Relaxed structures from a DFT study of P on O's site in Dy2O3 (Ia-3)

They can include metastable forms and reference structures, such as a clean host or a free molecule. Learned potentials proposed many of the starting structures, and made any amorphous part.

A periodic cell (Dy32O47P, charge -1), relaxed in r2SCAN:
80
Lattice="0 0 -10.5989 0 10.5989 0 10.5989 0 0" pbc="T T T"
Dy 7.905 2.297 -10.56
Dy 2.641 3.007 -10.569
Dy 5.298 5.3 -10.594
Dy 7.929 7.62 -10.583
Dy 0.003 10.594 -10.579
Dy 10.579 5.363 -10.547
O 3.818 1.369 -9.584
O 1.486 6.702 -9.574
O 9.115 9.214 -9.577
O 6.779 3.926 -9.517
O 4.281 9.053 -9.282
O 9.544 1.504 -9.227
O 1.009 3.819 -9.229
O 6.356 6.757 -9.21
O 6.649 1.026 -9.133
O 3.932 4.248 -9.096
O 9.214 6.359 -9.06
O 1.39 9.515 -9.128
Dy 5.326 2.642 -8.304
Dy 0.008 7.929 -8.286
Dy 2.325 5.343 -7.979
Dy 3.044 10.551 -7.999
Dy 8.243 10.567 -7.987
Dy 7.641 5.262 -7.908
Dy 0.03 2.609 -7.577
Dy 5.307 7.916 -7.619
O 1.422 0.977 -6.981
O 4.381 1.386 -6.755
O 3.948 6.329 -6.794
O 6.661 9.508 -6.81
O 9.27 4.219 -6.714
O 9.484 9.03 -6.741
O 6.38 3.757 -6.641
O 1.049 6.785 -6.649
O 1.617 3.964 -6.476
O 9.034 1.297 -6.444
O 6.81 6.641 -6.354
O 3.814 9.185 -6.356
Dy 2.851 2.405 -5.504
Dy 0.015 10.474 -5.474
Dy 5.342 5.286 -5.287
Dy 2.66 7.58 -5.298
Dy 7.963 8.244 -5.308
Dy 5.32 10.549 -5.297
Dy 8.03 2.933 -5.228
Dy 0.091 5.127 -5.18
O 3.866 3.932 -4.287
O 9.148 6.662 -4.268
O 1.51 9.225 -4.279
O 6.808 1.34 -4.239
P 0.744 1.965 -4.183
O 3.95 1.041 -3.859
O 4.268 6.773 -3.922
O 6.369 9.064 -3.926
O 9.238 9.518 -3.863
O 9.404 3.923 -3.759
O 6.651 4.253 -3.776
O 1.401 6.336 -3.779
Dy 5.307 2.63 -3
Dy 0.01 7.951 -3.015
Dy 2.277 0.067 -2.701
Dy 2.989 5.248 -2.654
Dy 7.663 10.591 -2.665
Dy 8.243 5.372 -2.634
Dy 5.277 7.955 -2.317
Dy 10.485 2.78 -1.998
O 6.62 6.387 -1.465
O 3.906 9.577 -1.54
O 9.171 1.042 -1.4
O 6.338 1.488 -1.383
O 4.253 3.782 -1.369
O 1.372 4.352 -1.387
O 9.537 6.857 -1.357
O 1.04 9.142 -1.406
O 3.785 6.656 -1.054
O 6.797 9.233 -1.055
O 1.465 1.408 -1.006
O 8.972 4.046 -0.914
Dy 5.286 0 -0.051
Dy 2.634 8.298 -0.051

A periodic cell (Dy32O47P, charge +1), relaxed in r2SCAN:
80
Lattice="0 0 -10.5989 0 10.5989 0 10.5989 0 0" pbc="T T T"
Dy 7.921 2.273 -10.557
Dy 2.693 3 -10.573
Dy 2.662 8.275 -10.595
Dy 0.003 10.542 -10.564
Dy 0.008 5.336 -10.541
O 1.482 6.709 -9.573
O 9.138 9.177 -9.59
O 3.799 1.361 -9.545
O 6.807 3.912 -9.534
O 9.584 1.477 -9.244
O 1.044 3.784 -9.246
O 6.361 6.775 -9.234
O 4.255 9.097 -9.23
O 6.644 1.02 -9.134
O 3.971 4.25 -9.132
O 9.229 6.344 -9.073
O 1.381 9.55 -9.071
Dy 5.324 2.642 -8.305
Dy 0.007 7.929 -8.282
Dy 2.397 5.361 -8.025
Dy 8.213 10.519 -8.022
Dy 7.633 5.277 -7.936
Dy 2.998 10.581 -7.933
Dy 0.015 2.624 -7.571
Dy 5.307 7.932 -7.622
O 3.959 6.358 -6.773
O 6.646 9.512 -6.779
O 1.398 1.024 -6.678
O 4.312 1.48 -6.698
O 6.354 3.773 -6.658
O 9.258 4.238 -6.747
O 1.075 6.81 -6.66
O 9.492 9.032 -6.692
O 8.927 1.264 -6.529
O 1.698 4.007 -6.543
O 6.81 6.646 -6.361
O 3.808 9.221 -6.347
Dy 2.801 2.453 -5.437
Dy 7.937 2.894 -5.35
Dy 10.461 10.492 -5.411
Dy 0.135 5.272 -5.346
Dy 5.35 5.317 -5.279
Dy 2.677 7.627 -5.292
Dy 7.924 8.226 -5.283
Dy 5.295 10.566 -5.294
P 0.157 2.49 -4.465
O 3.872 3.961 -4.259
O 9.146 6.59 -4.273
O 1.467 9.317 -4.267
O 6.772 1.341 -4.247
O 4.27 6.8 -3.917
O 6.34 9.084 -3.917
O 3.821 1.097 -3.844
O 9.638 3.682 -3.798
O 6.744 4.212 -3.811
O 1.403 6.356 -3.809
O 9.208 9.501 -3.818
Dy 5.311 2.644 -2.997
Dy 0.005 7.93 -2.998
Dy 3.001 5.29 -2.639
Dy 8.296 5.304 -2.628
Dy 2.361 10.538 -2.613
Dy 7.62 10.582 -2.642
Dy 5.317 7.929 -2.304
Dy 10.578 2.672 -1.907
O 6.698 6.327 -1.526
O 3.924 9.547 -1.527
O 9.201 0.997 -1.413
O 6.334 1.48 -1.38
O 4.275 3.797 -1.382
O 1.399 4.308 -1.408
O 9.561 6.794 -1.377
O 1.073 9.077 -1.375
O 1.536 1.343 -1.075
O 9.057 3.96 -0.963
O 3.828 6.663 -1.03
O 6.791 9.213 -1.033
Dy 5.339 5.282 -0.015
Dy 7.957 7.591 -0.007
Dy 5.287 10.593 -0.012

A periodic cell (Dy32O47P, charge +3), relaxed in r2SCAN:
80
Lattice="0 0 -10.5989 0 10.5989 0 10.5989 0 0" pbc="T T T"
Dy 5.311 0.016 -10.555
Dy 7.937 2.354 -10.589
Dy 7.955 7.616 -10.593
Dy 0.115 10.498 -10.575
Dy 0.03 5.35 -10.548
Dy 2.783 8.188 -10.495
O 3.804 1.393 -9.577
O 6.857 3.929 -9.57
O 9.153 9.238 -9.596
O 1.523 6.662 -9.502
O 9.598 1.479 -9.34
O 1.073 3.813 -9.237
O 6.348 6.799 -9.224
O 4.312 9.171 -9.175
O 6.702 1.089 -9.128
O 3.952 4.263 -9.118
O 9.238 6.358 -9.095
O 1.385 9.582 -9.048
Dy 5.34 2.694 -8.318
Dy 0.017 7.92 -8.301
Dy 3.019 0.025 -7.975
Dy 8.274 0.009 -8.021
Dy 7.625 5.317 -7.95
Dy 2.349 5.306 -7.933
Dy 10.594 2.7 -7.65
Dy 5.312 7.957 -7.612
O 9.232 4.26 -6.798
O 3.949 6.369 -6.783
O 6.664 9.587 -6.807
O 1.418 1.127 -6.73
O 4.294 1.549 -6.716
O 6.361 3.827 -6.677
O 1.07 6.836 -6.668
O 9.52 9.066 -6.694
O 9.128 1.351 -6.407
O 3.778 9.259 -6.355
O 1.482 3.956 -6.345
O 6.833 6.705 -6.342
Dy 0.04 10.515 -5.591
Dy 5.262 0.005 -5.356
Dy 2.814 2.419 -5.448
Dy 7.955 2.985 -5.317
Dy 5.34 5.343 -5.302
Dy 10.597 5.371 -5.34
Dy 2.672 7.63 -5.31
Dy 7.901 8.283 -5.339
O 6.676 1.411 -4.297
O 3.831 3.986 -4.285
O 1.448 9.295 -4.26
O 9.132 6.785 -4.217
O 9.625 3.837 -3.958
O 6.322 9.119 -3.958
O 3.748 1.118 -3.854
O 4.275 6.833 -3.93
O 6.708 4.265 -3.814
O 1.389 6.368 -3.798
O 9.197 9.826 -3.757
Dy 5.261 2.72 -3.017
Dy 0.105 7.896 -2.894
P 10.211 0.186 -2.824
Dy 7.288 0.036 -2.671
Dy 3.037 5.357 -2.653
Dy 8.296 5.356 -2.672
Dy 2.405 10.467 -2.555
Dy 0.025 2.924 -2.272
Dy 5.332 7.913 -2.296
O 9.198 1.05 -1.811
O 1.411 4.357 -1.478
O 6.714 6.344 -1.497
O 4.019 9.552 -1.48
O 6.331 1.544 -1.376
O 4.256 3.829 -1.387
O 9.567 6.797 -1.355
O 1.465 1.404 -1.186
O 1.286 8.86 -1.24
O 9.15 3.921 -1.066
O 3.883 6.663 -1.039
O 6.797 9.24 -1.033
Dy 2.678 3.013 -0.009
Dy 5.341 5.293 -0.01

A periodic cell (Dy32O47P, atomic moments summing to 0.7 μB), relaxed in r2SCAN:
80
Lattice="0 0 -10.5989 0 10.5989 0 10.5989 0 0" pbc="T T T"
Dy 7.907 2.285 -10.555
Dy 2.668 3.009 -10.569
Dy 7.942 7.609 -10.592
Dy 10.597 10.57 -10.567
Dy 10.595 5.356 -10.538
O 3.81 1.367 -9.571
O 1.489 6.705 -9.568
O 9.125 9.199 -9.579
O 6.791 3.92 -9.52
O 4.273 9.066 -9.272
O 9.56 1.492 -9.232
O 1.026 3.801 -9.235
O 6.362 6.763 -9.222
O 6.643 1.022 -9.134
O 3.95 4.251 -9.11
O 9.224 6.355 -9.063
O 1.389 9.526 -9.108
Dy 5.327 2.645 -8.3
Dy 0.009 7.927 -8.28
Dy 2.357 5.347 -7.993
Dy 8.227 10.549 -8.001
Dy 3.03 10.56 -7.978
Dy 7.643 5.264 -7.917
Dy 0.029 2.61 -7.571
Dy 5.309 7.92 -7.624
O 1.421 0.977 -6.875
O 3.953 6.341 -6.784
O 6.652 9.511 -6.795
O 4.351 1.428 -6.731
O 9.272 4.221 -6.727
O 9.486 9.031 -6.721
O 6.381 3.759 -6.644
O 1.058 6.788 -6.647
O 8.991 1.279 -6.478
O 1.656 3.976 -6.501
O 6.809 6.642 -6.359
O 3.813 9.198 -6.357
Dy 2.826 2.416 -5.477
Dy 10.549 10.473 -5.456
Dy 8.013 2.912 -5.267
Dy 5.348 5.292 -5.287
Dy 2.67 7.599 -5.297
Dy 7.944 8.234 -5.298
Dy 5.308 10.555 -5.299
Dy 0.112 5.181 -5.244
P 0.448 2.223 -4.343
O 3.862 3.94 -4.279
O 9.144 6.63 -4.269
O 1.496 9.28 -4.275
O 6.784 1.338 -4.242
O 3.868 1.069 -3.861
O 4.273 6.783 -3.922
O 6.356 9.074 -3.923
O 9.503 3.832 -3.764
O 6.691 4.233 -3.789
O 1.406 6.356 -3.788
O 9.228 9.511 -3.85
Dy 5.306 2.637 -3.004
Dy 0.005 7.941 -3.006
Dy 7.647 10.59 -2.657
Dy 2.31 0.01 -2.649
Dy 2.996 5.271 -2.647
Dy 8.272 5.334 -2.63
Dy 5.295 7.943 -2.313
Dy 10.518 2.745 -1.932
O 6.658 6.36 -1.496
O 3.899 9.575 -1.548
O 9.181 1.02 -1.398
O 6.335 1.484 -1.385
O 4.265 3.791 -1.377
O 1.39 4.34 -1.39
O 9.549 6.831 -1.365
O 1.051 9.117 -1.393
O 1.494 1.386 -1.051
O 3.808 6.663 -1.045
O 6.79 9.225 -1.048
O 9.005 4.014 -0.919
Dy 5.285 0 -0.037
Dy 5.319 5.292 -0.004
Dy 2.643 8.285 -0.028

A periodic cell (Dy32O47P, charge +2, atomic moments summing to 0.6 μB), relaxed in r2SCAN:
80
Lattice="0 0 -10.5989 0 10.5989 0 10.5989 0 0" pbc="T T T"
Dy 7.922 2.277 -10.568
Dy 2.693 3 -10.574
Dy 2.667 8.268 -10.589
Dy 0.005 10.549 -10.567
Dy 0.008 5.331 -10.544
O 3.801 1.36 -9.556
O 6.804 3.916 -9.556
O 1.494 6.69 -9.564
O 9.125 9.194 -9.589
O 9.574 1.478 -9.23
O 1.048 3.787 -9.219
O 6.352 6.784 -9.24
O 4.253 9.102 -9.229
O 6.657 1.022 -9.134
O 3.952 4.255 -9.125
O 9.227 6.341 -9.083
O 1.38 9.561 -9.075
Dy 5.319 2.645 -8.34
Dy 0.005 7.939 -8.324
Dy 2.376 5.34 -8
Dy 7.613 5.293 -7.959
Dy 8.222 10.533 -8.015
Dy 3.002 10.579 -7.949
Dy 0.002 2.63 -7.566
Dy 5.299 7.933 -7.627
O 9.222 4.239 -6.753
O 3.946 6.355 -6.772
O 6.652 9.514 -6.782
O 1.411 1.041 -6.659
O 4.334 1.483 -6.711
O 6.313 3.788 -6.684
O 1.07 6.849 -6.683
O 9.506 9.011 -6.701
O 8.953 1.247 -6.454
O 1.634 4.019 -6.433
O 6.805 6.652 -6.362
O 3.806 9.226 -6.35
Dy 2.867 2.412 -5.449
Dy 7.846 2.915 -5.4
Dy 0.062 5.411 -5.412
Dy 10.498 10.419 -5.445
Dy 5.334 5.332 -5.283
Dy 2.684 7.631 -5.291
Dy 7.908 8.237 -5.286
Dy 5.302 10.554 -5.296
P 0.128 2.527 -4.58
O 6.759 1.346 -4.254
O 3.873 3.955 -4.256
O 9.116 6.598 -4.256
O 1.479 9.307 -4.255
O 3.814 1.099 -3.851
O 9.689 3.624 -3.851
O 4.263 6.804 -3.918
O 6.34 9.086 -3.919
O 6.76 4.205 -3.826
O 1.376 6.352 -3.827
O 9.225 9.521 -3.831
Dy 5.312 2.647 -2.985
Dy 0.003 7.936 -2.978
Dy 2.994 5.299 -2.647
Dy 8.274 5.317 -2.609
Dy 2.379 10.521 -2.599
Dy 7.615 10.584 -2.648
Dy 5.316 7.931 -2.303
Dy 10.591 2.671 -1.927
O 6.692 6.325 -1.524
O 3.933 9.541 -1.519
O 9.218 1.009 -1.441
O 6.341 1.477 -1.381
O 4.265 3.804 -1.383
O 1.393 4.295 -1.422
O 9.555 6.79 -1.37
O 1.074 9.076 -1.367
O 1.535 1.345 -1.09
O 9.074 3.949 -0.994
O 3.82 6.666 -1.043
O 6.795 9.216 -1.045
Dy 5.318 5.29 -0.014
Dy 7.949 7.601 -0.005
Dy 5.298 10.588 -0.01

A periodic cell (Dy32O47P, charge +5), relaxed in r2SCAN:
80
Lattice="0 0 -10.5989 0 10.5989 0 10.5989 0 0" pbc="T T T"
Dy 7.883 2.371 -10.564
Dy 5.299 0.029 -10.544
Dy 0.021 5.317 -10.528
Dy 2.821 8.21 -10.457
Dy 0.091 0.137 -10.336
O 3.786 1.379 -9.568
O 6.845 3.942 -9.572
O 1.51 6.69 -9.552
O 9.168 9.314 -9.549
O 9.521 1.577 -9.245
O 1.079 3.791 -9.232
O 6.382 6.82 -9.242
O 4.294 9.101 -9.198
O 6.671 1.068 -9.121
O 3.961 4.28 -9.123
O 9.242 6.385 -9.106
O 1.435 9.557 -9.148
Dy 5.335 2.707 -8.317
Dy 0.01 7.922 -8.306
Dy 3.045 0.014 -7.952
Dy 8.24 0.02 -7.953
Dy 2.354 5.321 -7.962
Dy 7.637 5.318 -7.96
Dy 0.011 2.71 -7.601
Dy 5.332 7.928 -7.613
O 9.239 4.249 -6.807
O 3.961 6.355 -6.793
O 6.674 9.56 -6.79
O 1.442 1.084 -6.72
O 4.324 1.519 -6.734
O 6.371 3.818 -6.682
O 1.075 6.834 -6.684
O 9.542 9.064 -6.653
O 1.515 3.952 -6.372
O 6.841 6.694 -6.354
O 3.801 9.246 -6.356
O 9.169 1.322 -6.333
Dy 0.08 10.478 -5.562
Dy 2.87 2.453 -5.497
Dy 0.025 5.312 -5.382
Dy 5.296 10.593 -5.364
Dy 7.963 2.974 -5.319
Dy 5.356 5.332 -5.308
Dy 2.704 7.606 -5.319
Dy 7.883 8.251 -5.348
O 6.713 1.388 -4.279
O 3.866 3.972 -4.286
O 9.129 6.732 -4.243
O 1.488 9.264 -4.207
O 9.665 3.777 -3.967
O 3.786 1.151 -3.886
O 4.291 6.815 -3.927
O 6.341 9.111 -3.942
O 6.735 4.256 -3.817
O 1.424 6.286 -3.846
O 9.286 9.748 -3.601
Dy 5.306 2.732 -3.017
Dy 0.044 7.707 -3.043
Dy 2.49 -0.001 -2.652
Dy 7.305 0.011 -2.653
P 10.259 0.067 -2.71
Dy 3.065 5.324 -2.659
Dy 8.289 5.307 -2.655
Dy 0.06 2.921 -2.252
Dy 5.317 7.898 -2.295
O 9.294 0.883 -1.727
O 0.364 9.606 -1.729
O 1.416 4.363 -1.475
O 6.736 6.364 -1.504
O 6.333 1.513 -1.371
O 4.291 3.833 -1.389
O 9.631 6.782 -1.367
O 3.824 9.499 -1.447
O 1.497 1.427 -1.192
O 9.153 3.871 -1.073
O 3.858 6.679 -1.025
O 6.723 9.238 -1.029
Dy 2.708 3.034 -0.006
Dy 5.351 5.314 -0.005
Dy 7.98 7.658 -0.001

A periodic cell (Dy32O47P, charge +4, atomic moments summing to 0.6 μB), relaxed in r2SCAN:
80
Lattice="0 0 -10.5989 0 10.5989 0 10.5989 0 0" pbc="T T T"
Dy 5.283 0.035 -10.558
Dy 7.892 2.377 -10.57
Dy 0.011 5.3 -10.55
Dy 2.797 8.233 -10.487
Dy 0.098 0.146 -10.308
O 3.785 1.385 -9.566
O 6.838 3.943 -9.575
O 1.5 6.696 -9.566
O 9.157 9.312 -9.528
O 9.51 1.589 -9.236
O 1.08 3.8 -9.24
O 6.383 6.82 -9.247
O 4.29 9.093 -9.218
O 6.661 1.067 -9.117
O 3.961 4.283 -9.128
O 9.241 6.387 -9.113
O 1.436 9.541 -9.141
Dy 5.317 2.699 -8.3
Dy 0.008 7.93 -8.292
Dy 2.355 5.331 -7.974
Dy 7.636 5.321 -7.966
Dy 3.05 0.019 -7.944
Dy 8.249 0.031 -7.941
Dy 0.018 2.717 -7.612
Dy 5.335 7.937 -7.62
O 1.419 1.071 -6.813
O 9.247 4.266 -6.816
O 3.96 6.366 -6.802
O 6.691 9.55 -6.802
O 4.3 1.508 -6.716
O 6.374 3.827 -6.691
O 1.076 6.83 -6.682
O 9.575 9.108 -6.619
O 1.534 3.956 -6.396
O 6.845 6.698 -6.359
O 3.816 9.245 -6.354
O 9.166 1.352 -6.336
Dy 0.104 10.569 -5.509
Dy 5.31 0.017 -5.368
Dy 2.789 2.438 -5.409
Dy 0.04 5.29 -5.375
Dy 7.904 8.256 -5.351
Dy 7.968 2.995 -5.322
Dy 5.349 5.331 -5.318
Dy 2.7 7.616 -5.321
O 6.771 1.39 -4.284
O 3.881 3.96 -4.291
O 9.139 6.727 -4.253
O 1.488 9.261 -4.197
O 9.599 3.824 -3.961
O 3.94 1.097 -3.86
O 4.283 6.809 -3.934
O 6.354 9.1 -3.947
O 6.722 4.273 -3.827
O 1.433 6.279 -3.85
O 9.274 9.702 -3.55
Dy 5.328 2.723 -3.023
Dy 0.049 7.698 -3.046
Dy 7.304 0.005 -2.651
Dy 2.456 0.091 -2.705
Dy 3.063 5.298 -2.67
Dy 8.292 5.294 -2.656
P 10.25 0.009 -2.644
Dy 0.119 2.876 -2.345
Dy 5.294 7.91 -2.302
O 9.279 0.844 -1.679
O 0.344 9.54 -1.657
O 1.414 4.348 -1.48
O 6.721 6.372 -1.508
O 3.789 9.53 -1.475
O 6.343 1.516 -1.369
O 4.297 3.824 -1.391
O 9.62 6.771 -1.375
O 1.476 1.416 -1.128
O 9.169 3.848 -1.1
O 3.843 6.678 -1.034
O 6.704 9.235 -1.027
Dy 2.702 3.033 -0.008
Dy 5.345 5.318 -0.011
Dy 7.978 7.661 -0.007

A periodic cell (Dy32O47P, charge +3), relaxed in r2SCAN:
80
Lattice="0 0 -10.5989 0 10.5989 0 10.5989 0 0" pbc="T T T"
Dy 2.711 2.997 -10.553
Dy 7.958 7.596 -10.592
Dy 2.699 8.269 -10.594
Dy 0.006 5.329 -10.528
O 6.823 3.911 -9.574
O 9.173 9.179 -9.615
O 3.818 1.362 -9.55
O 1.56 6.665 -9.542
O 9.577 1.468 -9.279
O 6.672 1.023 -9.162
O 6.354 6.775 -9.234
O 4.266 9.098 -9.223
O 1.097 3.807 -9.052
O 3.96 4.262 -9.101
O 9.25 6.343 -9.059
O 1.398 9.566 -9.092
Dy 5.356 2.638 -8.336
Dy 0.027 7.959 -8.328
Dy 8.195 10.486 -8.065
Dy 7.609 5.285 -7.964
Dy 2.376 5.371 -8.029
Dy 3.016 10.576 -7.952
Dy 10.489 2.557 -7.618
Dy 5.29 7.906 -7.621
O 9.228 4.24 -6.755
O 6.654 9.484 -6.808
O 1.417 1.103 -6.679
O 4.38 1.45 -6.716
O 6.341 3.779 -6.673
O 3.937 6.311 -6.75
O 1.104 6.762 -6.705
O 9.551 8.999 -6.691
O 8.88 1.213 -6.547
O 6.828 6.65 -6.354
O 3.811 9.214 -6.343
O 1.173 3.699 -5.674
Dy 10.487 10.492 -5.452
Dy 2.979 2.287 -5.351
Dy 7.89 2.886 -5.395
Dy 10.476 5.59 -5.377
Dy 5.372 5.324 -5.269
Dy 2.684 7.629 -5.277
Dy 7.901 8.277 -5.293
Dy 5.353 10.525 -5.309
P 0.228 2.689 -4.741
O 3.89 3.936 -4.277
O 1.475 9.344 -4.264
O 6.788 1.336 -4.248
O 9.043 6.683 -4.182
O 9.808 3.733 -3.917
O 4.252 6.789 -3.914
O 6.35 9.079 -3.915
O 3.886 1.057 -3.827
O 6.797 4.195 -3.809
O 1.33 6.398 -3.822
O 9.237 9.574 -3.844
Dy 5.36 2.654 -2.966
Dy 0.002 7.994 -2.946
Dy 2.978 5.298 -2.655
Dy 8.278 5.327 -2.576
Dy 2.405 10.51 -2.592
Dy 7.625 10.579 -2.64
Dy 5.327 7.918 -2.303
Dy 0.041 2.697 -2.005
O 9.261 1.036 -1.5
O 6.7 6.319 -1.505
O 3.951 9.523 -1.512
O 6.36 1.474 -1.383
O 4.259 3.796 -1.382
O 1.406 4.292 -1.365
O 1.105 9.086 -1.363
O 9.587 6.786 -1.335
O 1.556 1.366 -1.116
O 3.821 6.65 -1.054
O 9.131 3.938 -1.01
O 6.808 9.207 -1.036
Dy 7.938 2.279 -0.004
Dy 5.319 5.286 -0.013
Dy 0.027 10.558 -0.002
Dy 5.309 10.584 -0.012

A periodic cell (Dy64O95P, charge -1), relaxed in r2SCAN:
160
Lattice="-10.5989 -10.5989 0 -10.5989 0 -10.5989 0 -10.5989 -10.5989" pbc="T T T"
O -12.073 -11.966 -20.201
O -14.872 -14.395 -19.821
O -17.281 -16.951 -19.718
Dy -13.607 -15.891 -18.551
Dy -12.947 -10.614 -18.602
Dy -15.917 -13.235 -18.216
Dy -10.56 -7.991 -18.193
O -9.178 -9.627 -17.588
O -16.812 -19.813 -17.361
O -17.261 -14.844 -17.404
O -14.557 -11.64 -17.405
O -14.869 -17.399 -17.274
O -11.72 -12.169 -17.348
O -19.573 -17.242 -17.092
O -12.157 -9.294 -17.053
O -14.405 -14.52 -16.962
Dy -18.337 -18.79 -16.108
Dy -10.583 -10.718 -16.079
Dy -13.25 -18.209 -15.904
Dy -15.875 -15.874 -15.898
Dy -10.603 -15.886 -15.904
Dy -18.556 -13.615 -15.9
Dy -13.268 -12.912 -15.912
Dy -15.898 -10.601 -15.891
Dy -10.503 -5.481 -15.779
O -14.381 -19.844 -14.86
O -17.314 -17.259 -14.883
O -12.102 -14.53 -14.865
O -9.09 -11.967 -14.869
O -14.403 -9.242 -14.83
P -9.835 -8.64 -14.77
O -11.631 -17.397 -14.539
O -16.936 -14.415 -14.521
O -14.857 -12.102 -14.527
O -11.97 -11.673 -14.462
O -6.633 -9.561 -14.451
O -14.502 -16.947 -14.407
O -19.791 -14.871 -14.376
O -9.23 -14.85 -14.405
O -11.809 -6.669 -14.34
Dy -15.884 -18.565 -13.607
Dy -10.598 -13.228 -13.605
Dy -12.893 -15.9 -13.256
Dy -13.545 -10.6 -13.261
Dy -8.324 -10.519 -13.29
Dy -18.201 -15.951 -13.246
Dy -2.979 -10.61 -13.25
Dy -12.963 -5.224 -13.227
Dy -10.592 -18.555 -12.918
Dy -15.882 -13.272 -12.912
Dy -5.334 -13.22 -12.909
Dy -10.721 -7.809 -12.585
O -11.958 -20.161 -12.108
O -9.224 -16.951 -12.113
O -14.513 -14.876 -12.088
O -17.254 -11.668 -12.114
O -6.705 -11.6 -12.118
O -11.639 -14.394 -11.979
O -20.129 -12.106 -11.985
O -9.578 -12.049 -11.991
O -12.036 -9.55 -11.984
O -14.868 -9.115 -11.967
O -4.239 -9.101 -11.985
O -6.34 -6.832 -11.965
O -9.226 -6.242 -11.968
O -11.663 -3.75 -11.949
O -12.093 -17.274 -11.66
O -17.372 -14.564 -11.65
O -14.371 -11.991 -11.661
O -6.832 -14.506 -11.645
O -3.831 -11.948 -11.636
O -9.142 -9.19 -11.576
O -12.222 -6.549 -11.493
Dy -7.955 -18.216 -10.605
Dy -10.594 -15.906 -10.61
Dy -5.323 -15.878 -10.601
Dy -13.237 -13.61 -10.587
Dy -18.53 -12.939 -10.625
Dy -7.978 -12.87 -10.623
Dy -21.173 -10.6 -10.603
Dy -15.877 -10.63 -10.626
Dy -10.615 -10.605 -10.574
Dy -5.33 -10.568 -10.621
Dy -13.303 -8.298 -10.552
Dy -2.634 -8.295 -10.608
Dy -7.951 -7.585 -10.563
Dy -5.275 -5.323 -10.591
Dy -13.277 -2.963 -10.593
Dy -10.621 -5.229 -10.539
O -9.126 -14.496 -9.591
O -17.371 -9.245 -9.604
O -12.1 -11.993 -9.527
O -6.8 -9.212 -9.532
O -14.444 -6.658 -9.539
O -3.777 -6.687 -9.531
O -9.086 -3.929 -9.534
O -9.569 -17.396 -9.262
O -16.9 -12.156 -9.265
O -1.036 -9.103 -9.256
O -14.822 -14.45 -9.214
O -6.358 -12.084 -9.244
O -11.658 -9.096 -9.199
O -9.571 -6.778 -9.195
O -11.957 -14.883 -9.093
O -9.236 -11.651 -9.085
O -14.524 -9.574 -9.104
O -3.945 -9.555 -9.132
O -6.653 -6.345 -9.079
O -11.994 -4.211 -9.07
O -9.192 -1.083 -9.147
Dy -10.597 -13.278 -8.262
Dy -15.892 -7.953 -8.329
Dy -5.275 -7.955 -8.266
Dy -10.588 -2.643 -8.314
Dy -8.281 -15.859 -7.997
Dy -18.144 -10.651 -8.003
Dy -12.903 -10.615 -7.933
Dy -7.612 -10.597 -7.944
Dy -8.282 -5.301 -7.93
Dy -2.939 -5.348 -7.904
Dy -10.606 -7.947 -7.596
Dy -5.27 -2.696 -7.609
O -14.5 -11.695 -6.8
O -9.228 -9.55 -6.795
O -11.982 -6.338 -6.801
O -6.657 -4.281 -6.785
O -11.63 -12.095 -6.662
O -6.344 -9.104 -6.663
O -1.316 -6.387 -6.709
O -9.545 -3.787 -6.671
O -9.562 -14.438 -6.644
O -4.2 -6.84 -6.634
O -6.766 -1.416 -6.359
O -6.81 -11.972 -6.342
O -12.094 -9.233 -6.332
O -9.106 -6.667 -6.33
O -3.782 -3.964 -6.336
Dy -13.21 -12.947 -5.295
Dy -10.594 -10.608 -5.295
Dy -7.95 -8.295 -5.295
Dy -5.277 -5.337 -5.289
Dy -7.929 -3 -5.297
Dy -5.274 -0.049 -5.303
Dy -2.563 -7.663 -5.222
O -9.096 -11.982 -4.263
O -6.807 -6.68 -4.255
O -1.443 -3.934 -4.258
O -9.55 -9.114 -3.93
O -6.335 -3.813 -3.927
O -4.222 -1.53 -3.924
O -11.957 -11.652 -3.8
O -6.675 -9.558 -3.805
O -3.968 -6.342 -3.77
Dy -10.585 -13.269 -3.001
Dy -5.301 -7.954 -2.982
Dy -8.283 -10.615 -2.657
Dy -7.608 -5.299 -2.656
O -3.99 -4.193 -1.471
O -6.348 -6.784 -1.372
O -9.09 -9.232 -1.066
